Relaxed structures: KBaSeCl

In KBaSeCl, every Cl atom was replaced by Br or I. Each began in the structure of KBaSeCl, and the atoms and the lattice relaxed within its symmetry.

KBaSeCl (P4/mmm), relaxed in PBEsol (VASP):
{"group": "P4/mmm", "cell": {"a": 4.555, "c": 6.41}, "sites": [["Ba", "1d", 0.5, 0.5, 0.5], ["Cl", "1c", 0.5, 0.5, 0], ["K", "1a", 0, 0, 0], ["Se", "1b", 0, 0, 0.5]]}

KBaSeCl (P4/mmm), relaxed in LDA (GPAW):
{"group": "P4/mmm", "cell": {"a": 4.497, "c": 6.29}, "sites": [["Ba", "1d", 0.5, 0.5, 0.5], ["Cl", "1c", 0.5, 0.5, 0], ["K", "1a", 0, 0, 0], ["Se", "1b", 0, 0, 0.5]]}

KBaSeCl (P4/mmm), relaxed in rMS-RPBEl (VASP):
{"group": "P4/mmm", "cell": {"a": 4.681, "c": 6.697}, "sites": [["Ba", "1d", 0.5, 0.5, 0.5], ["Cl", "1c", 0.5, 0.5, 0], ["K", "1a", 0, 0, 0], ["Se", "1b", 0, 0, 0.5]]}

KBaSeBr (P4/mmm), relaxed in PBEsol (VASP):
{"group": "P4/mmm", "cell": {"a": 4.597, "c": 6.601}, "sites": [["Ba", "1d", 0.5, 0.5, 0.5], ["Br", "1c", 0.5, 0.5, 0], ["K", "1a", 0, 0, 0], ["Se", "1b", 0, 0, 0.5]]}

KBaSeBr (P4/mmm), relaxed in LDA (GPAW):
{"group": "P4/mmm", "cell": {"a": 4.539, "c": 6.485}, "sites": [["Ba", "1d", 0.5, 0.5, 0.5], ["Br", "1c", 0.5, 0.5, 0], ["K", "1a", 0, 0, 0], ["Se", "1b", 0, 0, 0.5]]}

KBaSeBr (P4/mmm), relaxed in rMS-RPBEl (VASP):
{"group": "P4/mmm", "cell": {"a": 4.731, "c": 6.899}, "sites": [["Ba", "1d", 0.5, 0.5, 0.5], ["Br", "1c", 0.5, 0.5, 0], ["K", "1a", 0, 0, 0], ["Se", "1b", 0, 0, 0.5]]}

KBaSeI (P4/mmm), relaxed in PBEsol (VASP):
{"group": "P4/mmm", "cell": {"a": 4.687, "c": 6.915}, "sites": [["Ba", "1d", 0.5, 0.5, 0.5], ["I", "1c", 0.5, 0.5, 0], ["K", "1a", 0, 0, 0], ["Se", "1b", 0, 0, 0.5]]}

KBaSeI (P4/mmm), relaxed in LDA (GPAW):
{"group": "P4/mmm", "cell": {"a": 4.624, "c": 6.8}, "sites": [["Ba", "1d", 0.5, 0.5, 0.5], ["I", "1c", 0.5, 0.5, 0], ["K", "1a", 0, 0, 0], ["Se", "1b", 0, 0, 0.5]]}

KBaSeI (P4/mmm), relaxed in rMS-RPBEl (VASP):
{"group": "P4/mmm", "cell": {"a": 4.833, "c": 7.233}, "sites": [["Ba", "1d", 0.5, 0.5, 0.5], ["I", "1c", 0.5, 0.5, 0], ["K", "1a", 0, 0, 0], ["Se", "1b", 0, 0, 0.5]]}

KBaSeBr (P4/mmm), held on the lattice of KBaSeCl, relaxed in r2SCAN (VASP):
{"group": "P4/mmm", "cell": {"a": 4.607, "c": 6.498}, "sites": [["Ba", "1d", 0.5, 0.5, 0.5], ["Br", "1c", 0.5, 0.5, 0], ["K", "1a", 0, 0, 0], ["Se", "1b", 0, 0, 0.5]]}

KBaSeBr (P4/mmm), held on the lattice of KBaSeCl, relaxed in PBEsol (VASP):
{"group": "P4/mmm", "cell": {"a": 4.555, "c": 6.41}, "sites": [["Ba", "1d", 0.5, 0.5, 0.5], ["Br", "1c", 0.5, 0.5, 0], ["K", "1a", 0, 0, 0], ["Se", "1b", 0, 0, 0.5]]}

KBaSeBr (P4/mmm), held on the lattice of KBaSeCl, relaxed in LDA (GPAW):
{"group": "P4/mmm", "cell": {"a": 4.497, "c": 6.29}, "sites": [["Ba", "1d", 0.5, 0.5, 0.5], ["Br", "1c", 0.5, 0.5, 0], ["K", "1a", 0, 0, 0], ["Se", "1b", 0, 0, 0.5]]}

KBaSeBr (P4/mmm), held on the lattice of KBaSeCl, relaxed in rMS-RPBEl (VASP):
{"group": "P4/mmm", "cell": {"a": 4.681, "c": 6.697}, "sites": [["Ba", "1d", 0.5, 0.5, 0.5], ["Br", "1c", 0.5, 0.5, 0], ["K", "1a", 0, 0, 0], ["Se", "1b", 0, 0, 0.5]]}
